Relaxed structures from a DFT study of interstitial P in ZrO2 (P21/c)

They can include metastable forms and reference structures, such as a clean host or a free molecule. Learned potentials proposed many of the starting structures, and made any amorphous part.

A periodic cell (O48PZr24, charge -3), relaxed in r2SCAN:
73
Lattice="6.0144 -5.2253 -5.2696 6.0144 5.2253 -5.2696 3.4302 0 10.5104" pbc="T T T"
O 8.529 0.917 -7.149
Zr 10.282 -0.174 -6.785
Zr 7.384 -2.878 -6.418
Zr 7.295 2.387 -6.353
O 9.204 -1.948 -6.292
O 11.241 1.362 -5.568
O 6.283 -1.325 -5.163
O 11.569 -1.33 -5.23
O 6.194 4.023 -5.224
O 8.147 -3.609 -4.6
P 9.236 0.156 -4.413
O 7.683 2.139 -4.322
Zr 9.774 -2.354 -4.211
Zr 9.779 2.732 -4.219
Zr 12.06 0.234 -3.832
Zr 6.896 0.143 -3.708
O 8.225 -1.682 -2.9
O 5.403 -3.891 -2.845
O 5.279 1.349 -2.718
O 10.657 1.463 -2.662
O 5.86 3.886 -2.564
O 11.043 -1.359 -2.537
O 5.721 -1.325 -2.514
O 7.731 -4.359 -1.875
O 7.665 0.837 -1.853
O 12.878 0.885 -1.863
O 2.471 0.747 -1.833
Zr 9.398 -0.252 -1.687
Zr 14.542 -0.221 -1.597
Zr 4.231 -0.243 -1.5
Zr 6.724 -2.72 -1.216
Zr 6.464 2.384 -1.146
O 3.064 -1.825 -0.851
O 8.262 3.429 -0.885
O 8.198 -1.494 -0.529
O 4.921 1.24 -0.119
O 10.079 1.233 -0.133
O 5.38 -1.272 0.11
O 10.621 -1.309 0.098
O 7.378 -3.525 0.773
O 7.263 1.681 0.775
O 12.414 1.717 0.78
Zr 9.007 -2.365 1.132
Zr 8.961 2.79 1.055
Zr 0.923 0.194 1.477
Zr 6.033 0.192 1.513
Zr 11.217 0.208 1.478
O 2.699 -0.841 1.776
O 12.971 -0.848 1.754
O 7.787 4.323 1.756
O 7.749 -0.934 1.914
O 9.67 -3.904 2.485
O 9.605 1.311 2.487
O 4.505 1.355 2.495
O 10.147 -1.341 2.73
O 10.107 3.841 2.698
O 4.991 -1.311 2.753
O 6.815 0.866 3.447
Zr 3.414 -0.24 3.692
Zr 8.54 -0.241 3.729
Zr 5.632 2.39 4.135
Zr 5.645 -2.825 4.16
O 7.373 3.456 4.406
O 7.369 -1.741 4.458
O 9.195 -3.946 5.075
O 9.124 1.219 5.12
O 4.067 1.253 5.115
O 4.539 -1.292 5.361
O 6.383 1.743 6.093
Zr 8.128 -2.422 6.342
Zr 8.138 2.832 6.354
Zr 5.21 0.191 6.747
O 6.913 -0.902 7.032

A periodic cell (O48PZr24, charge -1), relaxed in r2SCAN:
73
Lattice="6.0144 -5.2253 -5.2696 6.0144 5.2253 -5.2696 3.4302 0 10.5104" pbc="T T T"
O 8.503 0.862 -7.077
Zr 10.223 -0.277 -6.788
Zr 7.367 -2.88 -6.419
Zr 7.339 2.424 -6.36
O 9.227 -2.036 -6.329
O 10.903 1.278 -5.384
O 11.598 -1.366 -5.245
O 6.298 -1.283 -5.178
O 6.21 4.025 -5.207
O 8.155 -3.597 -4.576
Zr 9.935 -2.532 -4.3
P 9.241 -0.12 -4.279
O 7.835 2.131 -4.342
Zr 9.785 2.876 -4.125
Zr 6.849 0.232 -3.757
Zr 11.998 0.185 -3.736
O 8.422 -1.347 -3.337
O 5.349 -3.883 -2.744
O 5.316 1.358 -2.749
O 10.616 1.532 -2.65
O 5.855 3.885 -2.575
O 11.017 -1.379 -2.515
O 5.8 -1.34 -2.52
O 7.695 0.808 -1.877
O 7.688 -4.324 -1.847
O 2.467 0.744 -1.833
O 12.825 0.847 -1.811
Zr 9.433 -0.223 -1.577
Zr 14.539 -0.214 -1.582
Zr 4.24 -0.248 -1.545
Zr 6.532 2.39 -1.174
Zr 6.493 -2.839 -1.092
O 3.102 -1.795 -0.85
O 8.288 3.438 -0.902
O 8.197 -1.706 -0.773
O 4.977 1.193 -0.149
O 10.074 1.24 -0.12
O 5.382 -1.301 0.13
O 10.561 -1.283 0.085
O 7.241 -3.524 0.794
O 7.278 1.697 0.76
O 12.397 1.759 0.821
Zr 8.971 -2.406 1.072
Zr 8.966 2.816 1.075
Zr 0.892 0.231 1.506
Zr 6.094 0.182 1.515
Zr 11.204 0.219 1.496
O 7.8 -0.908 1.821
O 2.697 -0.763 1.786
O 12.955 -0.84 1.752
O 7.772 4.328 1.78
O 9.635 -3.895 2.483
O 4.532 1.341 2.487
O 9.619 1.334 2.491
O 10.145 -1.358 2.707
O 10.115 3.863 2.704
O 4.988 -1.264 2.759
O 6.844 0.864 3.433
Zr 3.4 -0.194 3.719
Zr 8.578 -0.231 3.71
Zr 5.651 2.379 4.144
Zr 5.651 -2.793 4.175
O 7.4 -1.748 4.424
O 7.37 3.46 4.413
O 9.188 -3.934 5.12
O 4.059 1.266 5.124
O 9.174 1.251 5.12
O 4.541 -1.275 5.368
O 6.376 1.753 6.086
Zr 8.134 -2.412 6.345
Zr 8.121 2.853 6.339
Zr 5.208 0.198 6.759
O 6.953 -0.866 7.014

A periodic cell (O48PZr24, charge +1), relaxed in r2SCAN:
73
Lattice="6.0144 -5.2253 -5.2696 6.0144 5.2253 -5.2696 3.4302 0 10.5104" pbc="T T T"
O 8.465 0.802 -7.027
Zr 10.209 -0.22 -6.751
Zr 7.298 -2.762 -6.392
Zr 7.346 2.389 -6.345
O 9.07 -1.736 -6.028
O 10.944 1.263 -5.35
O 11.464 -1.228 -5.151
O 6.286 -1.29 -5.149
O 6.108 3.858 -5.103
O 8.259 -3.562 -4.419
O 8.108 1.794 -4.391
Zr 9.971 -2.321 -4.15
Zr 9.924 2.74 -4.197
Zr 6.648 -5.087 -3.665
Zr 6.958 0.206 -3.743
Zr 12.138 0.23 -3.725
O 8.701 -0.875 -3.462
O 5.395 1.326 -2.753
O 5.236 -3.848 -2.696
O 10.531 1.332 -2.746
O 5.897 -1.361 -2.542
O 11.027 -1.328 -2.523
O 5.776 3.857 -2.479
O 2.598 1.021 -1.863
O 7.623 -4.391 -1.847
O 7.7 0.846 -1.809
O 12.851 0.889 -1.805
Zr 4.352 -0.18 -1.545
Zr 9.429 -0.22 -1.523
Zr 14.554 -0.232 -1.507
Zr 6.51 -2.828 -1.112
Zr 6.564 2.398 -1.116
O 3.154 -1.908 -0.894
O 8.281 3.499 -0.865
O 8.259 -1.769 -0.846
O 5.052 1.349 -0.126
O 10.081 1.278 -0.127
O 5.452 -1.267 0.101
O 10.558 -1.264 0.11
P 2.584 0.114 0.207
O 7.255 -3.469 0.811
O 7.304 1.765 0.821
O 12.379 1.769 0.828
Zr 8.982 -2.387 1.092
Zr 9.015 2.839 1.104
Zr 6.093 0.232 1.505
Zr 11.218 0.227 1.515
O 2.656 -0.775 1.715
O 7.805 -0.861 1.792
O 12.947 -0.867 1.809
O 7.845 4.372 1.817
O 9.643 -3.869 2.534
O 4.491 1.358 2.503
O 9.64 1.366 2.51
O 4.926 -1.34 2.723
O 10.115 -1.334 2.729
O 10.158 3.906 2.786
O 6.807 0.867 3.429
Zr 8.536 -0.202 3.724
Zr 3.409 -0.17 3.752
Zr 5.625 2.39 4.146
Zr 5.633 -2.815 4.16
O 7.365 -1.724 4.444
O 7.319 3.476 4.426
O 9.21 1.225 5.149
O 4.024 1.266 5.149
O 9.188 -3.935 5.179
O 4.566 -1.249 5.381
O 6.347 1.711 6.035
Zr 8.09 -2.36 6.371
Zr 8.047 2.765 6.373
Zr 5.188 0.217 6.805
O 6.948 -0.831 7.086

A periodic cell (O48PZr24, charge +3), relaxed in r2SCAN:
73
Lattice="6.0144 -5.2253 -5.2696 6.0144 5.2253 -5.2696 3.4302 0 10.5104" pbc="T T T"
O 8.535 0.893 -7.061
Zr 10.277 -0.216 -6.765
Zr 7.366 -2.819 -6.352
O 9.174 -1.898 -6.156
O 11.031 1.412 -5.451
O 11.506 -1.29 -5.161
O 6.281 3.945 -5.173
O 6.268 -1.252 -5.122
O 8.228 1.501 -4.482
O 8.102 -3.454 -4.395
P 9.288 0.321 -4.387
Zr 9.919 -2.561 -4.224
Zr 4.709 -2.432 -4.118
Zr 12.231 0.177 -3.82
Zr 6.583 0.202 -3.641
O 8.549 -0.807 -3.546
O 10.177 1.023 -3.185
O 5.387 -3.893 -2.752
O 5.225 1.384 -2.705
O 10.847 -1.41 -2.541
O 5.803 -1.339 -2.498
O 5.863 3.875 -2.54
O 7.633 0.86 -1.88
O 12.678 0.853 -1.889
O 7.717 -4.377 -1.823
O 2.452 0.811 -1.768
Zr 4.183 -0.192 -1.507
Zr 14.566 -0.205 -1.534
Zr 9.404 -0.243 -1.424
Zr 6.558 -2.849 -1.148
Zr 6.528 2.423 -1.119
O 3.039 -1.73 -0.769
O 8.235 -1.71 -0.816
O 8.262 3.481 -0.827
O 10.109 1.286 -0.206
O 4.954 1.277 -0.103
O 10.565 -1.263 0.125
O 5.44 -1.19 0.096
O 7.309 -3.5 0.78
O 7.313 1.717 0.78
O 12.399 1.777 0.856
Zr 3.949 -2.203 1.046
Zr 9.031 -2.414 1.12
Zr 9.03 2.821 1.062
Zr 0.899 0.202 1.53
Zr 6.184 0.233 1.529
Zr 11.235 0.206 1.529
O 2.654 -0.894 1.804
O 7.837 -0.909 1.848
O 12.968 -0.815 1.812
O 7.836 4.322 1.815
O 9.623 -3.884 2.515
O 4.544 1.244 2.494
O 9.65 1.34 2.49
O 5 -1.491 2.725
O 10.123 3.876 2.72
O 10.171 -1.338 2.756
O 6.862 0.874 3.459
Zr 3.422 -0.227 3.734
Zr 8.596 -0.21 3.734
Zr 5.636 2.387 4.144
Zr 10.745 2.421 4.075
Zr 5.745 -2.764 4.248
O 7.337 3.533 4.44
O 7.43 -1.748 4.467
O 9.192 -3.964 5.144
O 4.066 1.275 5.129
O 9.228 1.309 5.178
O 4.579 -1.252 5.367
O 6.364 1.778 6.09
Zr 8.072 2.895 6.347
Zr 5.214 0.231 6.781
O 6.971 -0.837 7.064

A periodic cell (O48PZr24, charge +5), relaxed in r2SCAN:
73
Lattice="6.0144 -5.2253 -5.2696 6.0144 5.2253 -5.2696 3.4302 0 10.5104" pbc="T T T"
O 8.512 0.957 -7.037
Zr 10.162 -0.235 -6.749
Zr 7.285 2.435 -6.374
O 9.043 -1.798 -6.046
O 10.933 1.234 -5.345
O 11.403 -1.356 -5.178
O 6.27 -1.243 -5.212
O 6.249 4.006 -5.14
O 8.133 -3.713 -4.524
O 8.162 1.876 -4.46
Zr 9.987 2.728 -4.174
Zr 9.912 -2.315 -4.103
Zr 7.049 0.263 -3.834
Zr 12.12 0.186 -3.733
Zr 6.593 -5.023 -3.616
O 8.712 -0.859 -3.51
O 5.227 -3.855 -2.683
O 6.021 -1.45 -2.684
O 5.381 1.335 -2.734
O 10.523 1.33 -2.737
O 11.014 -1.327 -2.521
O 5.772 3.883 -2.515
O 7.639 -4.456 -1.873
O 7.649 0.806 -1.857
O 12.855 0.888 -1.852
Zr 4.641 -0.336 -1.825
Zr 14.547 -0.21 -1.553
Zr 9.423 -0.223 -1.513
O 2.457 0.741 -1.442
Zr 6.643 2.471 -1.183
Zr 6.576 -2.887 -1.082
O 8.313 3.446 -0.999
O 8.3 -1.813 -0.868
O 3.067 -1.302 -0.655
O 10.029 1.268 -0.12
O 5.519 -1.36 0.011
O 4.392 0.861 0.04
O 10.575 -1.264 0.106
P 2.893 0.228 0.06
O 7.064 1.751 0.708
O 7.298 -3.536 0.791
O 12.368 1.745 0.767
Zr 9.001 -2.401 1.084
Zr 8.961 2.797 1.077
O 2.729 -0.592 1.468
Zr 11.195 0.238 1.505
Zr 6.098 0.15 1.573
O 7.798 -0.874 1.792
O 12.929 -0.846 1.827
O 7.812 4.316 1.787
O 9.727 -3.877 2.521
O 4.482 1.388 2.548
O 9.597 1.377 2.505
O 4.887 -1.333 2.689
O 10.104 -1.3 2.703
O 10.132 3.883 2.725
O 6.793 0.87 3.432
Zr 8.529 -0.177 3.715
Zr 3.442 -0.109 3.734
Zr 5.613 -2.84 4.146
Zr 10.676 -2.7 4.101
Zr 5.634 2.419 4.175
O 7.328 -1.707 4.422
O 7.374 3.47 4.453
O 9.248 1.31 5.134
O 9.176 -3.917 5.167
O 4.073 1.251 5.162
O 4.507 -1.263 5.372
O 6.37 1.7 6.165
Zr 8.081 -2.422 6.257
Zr 8.046 2.824 6.347
Zr 5.156 0.147 6.771
O 6.937 -0.916 7.134

A periodic cell (O48PZr24, charge -2, atomic moments summing to 0.7 μB), relaxed in r2SCAN:
73
Lattice="6.0144 -5.2253 -5.2696 6.0144 5.2253 -5.2696 3.4302 0 10.5104" pbc="T T T"
O 8.514 0.883 -7.102
Zr 10.244 -0.233 -6.782
Zr 7.377 -2.878 -6.415
Zr 7.314 2.406 -6.355
O 9.22 -1.988 -6.312
O 11.088 1.304 -5.465
O 11.571 -1.35 -5.229
O 6.282 -1.306 -5.177
O 6.205 4.026 -5.213
O 8.16 -3.61 -4.595
Zr 9.876 -2.443 -4.252
P 9.186 0.044 -4.32
O 7.753 2.137 -4.337
Zr 9.774 2.788 -4.174
Zr 12.042 0.202 -3.772
Zr 6.843 0.183 -3.73
O 8.342 -1.488 -3.163
O 5.379 -3.882 -2.784
O 5.284 1.366 -2.725
O 10.65 1.495 -2.66
O 5.856 3.892 -2.563
O 11.047 -1.367 -2.532
O 5.765 -1.336 -2.512
O 7.717 -4.328 -1.866
O 2.468 0.743 -1.831
O 7.662 0.82 -1.845
O 12.856 0.859 -1.825
Zr 9.408 -0.23 -1.651
Zr 14.549 -0.218 -1.586
Zr 4.234 -0.246 -1.519
Zr 6.496 2.387 -1.157
Zr 6.573 -2.802 -1.138
O 3.09 -1.822 -0.856
O 8.271 3.439 -0.89
O 8.215 -1.65 -0.693
O 4.948 1.212 -0.13
O 10.072 1.243 -0.128
O 5.384 -1.295 0.12
O 10.595 -1.286 0.083
O 7.309 -3.526 0.795
O 7.263 1.701 0.779
O 12.401 1.747 0.808
Zr 8.993 -2.386 1.089
Zr 8.967 2.802 1.064
Zr 0.915 0.216 1.494
Zr 6.061 0.184 1.512
Zr 11.205 0.213 1.485
O 7.785 -0.908 1.843
O 2.697 -0.808 1.783
O 12.967 -0.833 1.751
O 7.788 4.33 1.769
O 9.654 -3.895 2.485
O 4.519 1.349 2.492
O 9.613 1.324 2.492
O 10.149 -1.349 2.712
O 10.117 3.853 2.698
O 4.989 -1.29 2.754
O 6.825 0.856 3.443
Zr 3.409 -0.217 3.704
Zr 8.559 -0.236 3.714
Zr 5.644 2.389 4.139
Zr 5.648 -2.809 4.169
O 7.387 -1.751 4.43
O 7.379 3.452 4.407
O 9.194 -3.94 5.104
O 9.141 1.232 5.122
O 4.067 1.258 5.121
O 4.543 -1.281 5.361
O 6.375 1.758 6.094
Zr 8.13 -2.418 6.342
Zr 8.127 2.848 6.349
Zr 5.211 0.197 6.754
O 6.943 -0.873 7.017

A periodic cell (O48PZr24, atomic moments summing to 0.7 μB), relaxed in r2SCAN:
73
Lattice="6.0144 -5.2253 -5.2696 6.0144 5.2253 -5.2696 3.4302 0 10.5104" pbc="T T T"
O 8.539 0.872 -7.064
Zr 10.295 -0.26 -6.832
Zr 7.367 -2.869 -6.401
Zr 7.341 2.424 -6.354
O 9.203 -1.951 -6.251
O 10.934 1.293 -5.417
O 11.607 -1.362 -5.247
O 6.268 -1.278 -5.165
O 6.214 4.022 -5.211
O 8.16 -3.551 -4.538
P 9.143 -0.123 -4.398
Zr 9.967 -2.539 -4.274
O 7.859 2.123 -4.325
Zr 9.791 2.89 -4.144
Zr 12.022 0.18 -3.77
Zr 6.785 0.231 -3.737
O 8.446 -1.255 -3.36
O 5.358 -3.888 -2.761
O 5.303 1.371 -2.738
O 10.496 1.402 -2.716
O 5.874 3.881 -2.584
O 10.955 -1.358 -2.527
O 5.796 -1.342 -2.52
O 7.7 0.792 -1.879
O 7.687 -4.339 -1.836
O 2.485 0.787 -1.831
O 12.799 0.849 -1.845
Zr 14.542 -0.21 -1.584
Zr 4.237 -0.241 -1.538
Zr 9.433 -0.245 -1.461
Zr 6.556 2.382 -1.173
Zr 6.494 -2.838 -1.105
O 8.3 3.429 -0.9
O 3.092 -1.775 -0.845
O 8.211 -1.725 -0.778
O 4.979 1.209 -0.141
O 10.076 1.235 -0.113
O 5.395 -1.288 0.117
O 10.559 -1.285 0.113
O 7.238 -3.52 0.802
O 7.29 1.687 0.759
O 12.389 1.744 0.803
Zr 8.976 -2.427 1.095
Zr 8.977 2.822 1.084
Zr 0.912 0.234 1.498
Zr 6.109 0.173 1.512
Zr 11.213 0.217 1.529
O 7.815 -0.908 1.816
O 12.964 -0.847 1.768
O 2.715 -0.745 1.778
O 7.771 4.324 1.779
O 9.633 -3.901 2.488
O 4.547 1.325 2.496
O 9.633 1.334 2.504
O 10.146 -1.361 2.727
O 4.985 -1.331 2.742
O 10.114 3.871 2.709
O 6.841 0.859 3.434
Zr 3.406 -0.202 3.721
Zr 8.567 -0.237 3.718
Zr 5.635 -2.826 4.148
Zr 5.654 2.375 4.145
O 7.376 -1.764 4.414
O 7.355 3.478 4.411
O 9.2 -3.936 5.116
O 4.061 1.264 5.127
O 9.17 1.259 5.126
O 4.548 -1.281 5.365
O 6.379 1.754 6.073
Zr 8.111 -2.417 6.336
Zr 8.123 2.855 6.326
Zr 5.211 0.199 6.759
O 6.952 -0.862 7.021

A periodic cell (O48PZr24, charge +2, atomic moments summing to 0.7 μB), relaxed in r2SCAN:
73
Lattice="6.0144 -5.2253 -5.2696 6.0144 5.2253 -5.2696 3.4302 0 10.5104" pbc="T T T"
O 8.456 0.792 -7.019
Zr 10.18 -0.233 -6.737
Zr 7.345 2.392 -6.357
O 9.066 -1.767 -6.017
O 10.941 1.259 -5.353
O 6.288 -1.285 -5.159
O 11.456 -1.232 -5.146
O 6.186 3.92 -5.105
O 8.241 -3.649 -4.433
O 8.107 1.792 -4.387
Zr 9.929 2.696 -4.207
Zr 9.989 -2.309 -4.136
Zr 6.956 0.204 -3.745
Zr 12.149 0.225 -3.725
Zr 6.565 -5.055 -3.608
O 8.692 -0.896 -3.463
O 5.389 1.331 -2.754
O 5.214 -3.845 -2.686
O 10.534 1.317 -2.747
O 5.889 -1.364 -2.549
O 11.039 -1.335 -2.524
O 5.775 3.869 -2.477
O 7.614 -4.39 -1.862
O 7.695 0.834 -1.806
O 12.852 0.882 -1.8
O 2.554 0.966 -1.819
Zr 4.36 -0.194 -1.572
Zr 9.432 -0.22 -1.524
Zr 14.561 -0.224 -1.519
Zr 6.516 -2.815 -1.101
Zr 6.567 2.39 -1.113
O 3.14 -1.891 -0.892
O 8.277 3.503 -0.881
O 8.263 -1.775 -0.847
O 10.079 1.28 -0.131
O 5.041 1.354 -0.125
O 5.444 -1.266 0.093
O 10.564 -1.261 0.104
P 2.728 0.133 0.309
O 7.253 -3.463 0.809
O 7.296 1.769 0.821
O 12.374 1.78 0.825
Zr 8.983 -2.382 1.09
Zr 9.019 2.834 1.099
Zr 6.096 0.229 1.509
Zr 11.22 0.228 1.505
O 2.617 -0.761 1.665
O 7.802 -0.858 1.792
O 12.965 -0.851 1.804
O 7.852 4.376 1.809
O 9.632 -3.864 2.531
O 4.472 1.351 2.5
O 9.638 1.363 2.506
O 4.886 -1.343 2.71
O 10.119 -1.333 2.718
O 10.158 3.902 2.772
O 6.792 0.855 3.441
Zr 8.539 -0.192 3.72
Zr 3.416 -0.163 3.775
Zr 10.717 -2.757 4.099
Zr 5.628 -2.814 4.151
Zr 5.635 2.398 4.155
O 7.368 -1.73 4.43
O 7.359 3.46 4.425
O 9.209 1.246 5.148
O 9.218 -3.94 5.198
O 4.033 1.267 5.154
O 4.566 -1.245 5.374
O 6.347 1.744 6.069
Zr 8.075 -2.344 6.351
Zr 8.071 2.774 6.358
Zr 5.183 0.219 6.806
O 6.953 -0.813 7.067

A periodic cell (O48PZr24, charge +5), relaxed in r2SCAN:
73
Lattice="6.0144 -5.2253 -5.2696 6.0144 5.2253 -5.2696 3.4302 0 10.5104" pbc="T T T"
O 8.494 0.858 -6.913
Zr 10.176 -0.141 -6.758
Zr 7.364 -2.761 -6.409
Zr 7.32 2.519 -6.405
O 9.148 -1.791 -6.113
O 11.002 1.27 -5.391
O 11.453 -1.287 -5.249
O 6.23 -1.234 -5.16
O 6.306 4.068 -5.215
O 8.04 -3.335 -4.385
Zr 9.807 -2.308 -4.139
Zr 6.797 -4.772 -3.885
Zr 12.153 0.19 -3.763
O 8.035 2.1 -3.837
O 8.693 -0.664 -3.561
Zr 6.825 0.119 -3.63
P 7.824 3.274 -2.889
O 5.339 -3.888 -2.753
O 10.55 1.383 -2.762
O 5.225 1.337 -2.664
O 6.328 3.644 -2.725
O 5.798 -1.364 -2.561
O 10.989 -1.301 -2.581
O 7.666 -4.471 -1.821
O 12.832 0.86 -1.84
O 7.51 0.701 -1.66
O 2.438 0.812 -1.741
Zr 14.575 -0.151 -1.601
Zr 4.166 -0.248 -1.534
Zr 9.408 -0.146 -1.545
O 8.333 3.206 -1.45
Zr 6.619 -2.826 -1.152
O 8.365 -1.824 -0.936
Zr 6.252 2.19 -0.924
O 3.125 -1.857 -0.726
O 10.042 1.297 -0.118
O 4.794 1.19 0.018
O 5.54 -1.242 0.053
O 10.615 -1.209 0.09
O 7.235 -3.396 0.813
O 7.236 1.818 0.819
O 12.349 1.768 0.813
Zr 4.209 -2.433 0.996
Zr 8.998 -2.36 1.087
Zr 9.051 2.768 1.137
Zr 11.252 0.199 1.511
Zr 6.13 0.221 1.609
O 2.609 -0.828 1.712
O 7.877 4.392 1.667
O 7.864 -0.804 1.802
O 13.145 -0.808 1.839
O 9.644 -3.844 2.48
O 9.689 1.37 2.525
O 4.483 1.393 2.564
O 4.969 -1.28 2.682
O 10.169 -1.303 2.722
O 10.14 3.878 2.69
O 6.844 0.912 3.469
Zr 8.579 -0.188 3.745
Zr 3.518 -0.001 3.757
Zr 5.628 -2.818 4.137
Zr 5.654 2.488 4.135
O 7.315 -1.68 4.431
O 7.435 3.47 4.381
O 9.155 -3.858 5.083
O 4.101 1.334 5.165
O 9.373 1.328 5.215
O 4.4 -1.232 5.316
O 6.386 1.787 6.085
Zr 8.045 -2.353 6.317
Zr 8.091 2.793 6.265
Zr 5.181 0.246 6.777
O 6.872 -0.871 7.095

A periodic cell (O48PZr24, charge +1), relaxed in r2SCAN:
73
Lattice="6.0144 -5.2253 -5.2696 6.0144 5.2253 -5.2696 3.4302 0 10.5104" pbc="T T T"
O 8.497 0.885 -7.079
Zr 10.23 -0.21 -6.797
Zr 7.296 -2.779 -6.357
O 9.079 -1.767 -6.131
O 10.909 1.287 -5.395
O 6.249 -1.265 -5.191
O 11.423 -1.225 -5.19
O 6.12 3.878 -5.148
O 8.117 1.754 -4.488
O 8.03 -3.317 -4.363
Zr 9.85 -2.38 -4.197
Zr 9.92 2.72 -4.162
Zr 6.973 0.211 -3.784
Zr 12.103 0.196 -3.762
Zr 6.765 -5.019 -3.735
O 8.727 -0.798 -3.512
O 10.517 1.321 -2.76
O 5.397 1.37 -2.793
O 5.263 -3.845 -2.73
O 5.922 -1.356 -2.573
O 10.989 -1.365 -2.552
O 5.789 3.903 -2.527
O 7.642 -4.407 -1.853
O 2.539 0.854 -1.79
O 7.678 0.859 -1.837
O 12.823 0.86 -1.833
Zr 4.47 -0.117 -1.601
Zr 9.407 -0.228 -1.55
Zr 14.536 -0.232 -1.549
Zr 6.518 -2.848 -1.141
Zr 6.561 2.451 -1.145
O 8.249 -1.775 -0.869
O 8.284 3.499 -0.862
O 2.92 -1.66 -0.812
O 5.072 1.372 -0.167
O 10.068 1.266 -0.148
P 2.605 -0.156 -0.05
O 5.411 -1.288 0.054
O 10.546 -1.275 0.089
O 7.237 -3.49 0.788
O 7.296 1.758 0.798
O 12.366 1.765 0.804
Zr 8.977 -2.409 1.075
Zr 8.997 2.833 1.073
Zr 6.075 0.233 1.466
Zr 11.197 0.221 1.489
O 2.615 -0.919 1.727
O 7.778 -0.886 1.763
O 12.926 -0.851 1.778
O 7.815 4.361 1.783
O 4.456 1.321 2.45
O 9.658 -3.892 2.507
O 9.6 1.328 2.483
O 4.945 -1.362 2.697
O 10.101 -1.345 2.712
O 10.121 3.863 2.734
O 6.773 0.852 3.404
Zr 3.413 -0.192 3.704
Zr 8.501 -0.235 3.686
Zr 5.629 -2.836 4.143
Zr 10.654 2.326 4.119
Zr 5.604 2.384 4.12
O 7.348 -1.747 4.42
O 7.31 3.462 4.403
O 9.145 -3.955 5.134
O 9.167 1.227 5.116
O 4.025 1.254 5.117
O 4.569 -1.256 5.35
O 6.335 1.721 6.062
Zr 8.094 -2.377 6.344
Zr 8.042 2.819 6.345
Zr 5.191 0.19 6.77
O 6.966 -0.847 7.084

A periodic cell (O48PZr24, charge +1), relaxed in r2SCAN:
73
Lattice="6.0144 -5.2253 -5.2696 6.0144 5.2253 -5.2696 3.4302 0 10.5104" pbc="T T T"
O 8.494 0.856 -7.064
Zr 10.225 -0.21 -6.776
Zr 7.285 -2.753 -6.377
Zr 7.293 2.364 -6.367
O 9.073 -1.753 -6.089
O 10.928 1.283 -5.378
O 6.273 -1.287 -5.169
O 11.439 -1.227 -5.17
O 6.113 3.863 -5.129
O 8.184 -3.507 -4.456
O 8.122 1.75 -4.452
Zr 9.923 -2.357 -4.178
Zr 9.905 2.762 -4.181
Zr 6.968 0.207 -3.768
Zr 6.725 -5.079 -3.7
Zr 12.112 0.22 -3.744
O 8.7 -0.87 -3.482
O 5.395 1.342 -2.774
O 10.519 1.332 -2.758
O 5.261 -3.858 -2.719
O 5.92 -1.374 -2.559
O 11.008 -1.347 -2.537
O 5.784 3.874 -2.502
O 7.647 -4.386 -1.861
O 2.545 0.886 -1.763
O 7.695 0.857 -1.833
O 12.839 0.88 -1.822
Zr 4.447 -0.163 -1.571
Zr 9.422 -0.227 -1.54
Zr 14.542 -0.233 -1.523
Zr 6.517 -2.849 -1.127
Zr 6.57 2.424 -1.132
O 8.251 -1.765 -0.85
O 3.03 -1.756 -0.841
O 8.277 3.508 -0.84
O 10.075 1.272 -0.137
O 5.069 1.357 -0.148
P 2.579 0.028 0.001
O 5.443 -1.276 0.079
O 10.552 -1.27 0.098
O 7.254 -3.487 0.797
O 7.305 1.754 0.808
O 12.377 1.764 0.811
Zr 8.983 -2.397 1.081
Zr 9.003 2.838 1.095
Zr 6.087 0.231 1.489
Zr 11.208 0.227 1.501
O 2.624 -0.879 1.761
O 7.791 -0.877 1.784
O 12.933 -0.863 1.797
O 7.821 4.362 1.812
O 9.664 -3.875 2.52
O 4.479 1.34 2.475
O 9.624 1.351 2.5
O 4.949 -1.348 2.711
O 10.108 -1.329 2.718
O 10.136 3.89 2.759
O 6.794 0.867 3.422
Zr 3.41 -0.188 3.717
Zr 8.518 -0.213 3.707
Zr 5.629 -2.827 4.148
Zr 5.609 2.388 4.139
O 7.36 -1.735 4.436
O 7.307 3.471 4.424
O 9.193 1.225 5.134
O 4.027 1.259 5.133
O 9.178 -3.948 5.156
O 4.57 -1.257 5.368
O 6.335 1.715 6.072
Zr 8.093 -2.377 6.36
Zr 8.044 2.793 6.363
Zr 5.185 0.186 6.783
O 6.962 -0.839 7.091
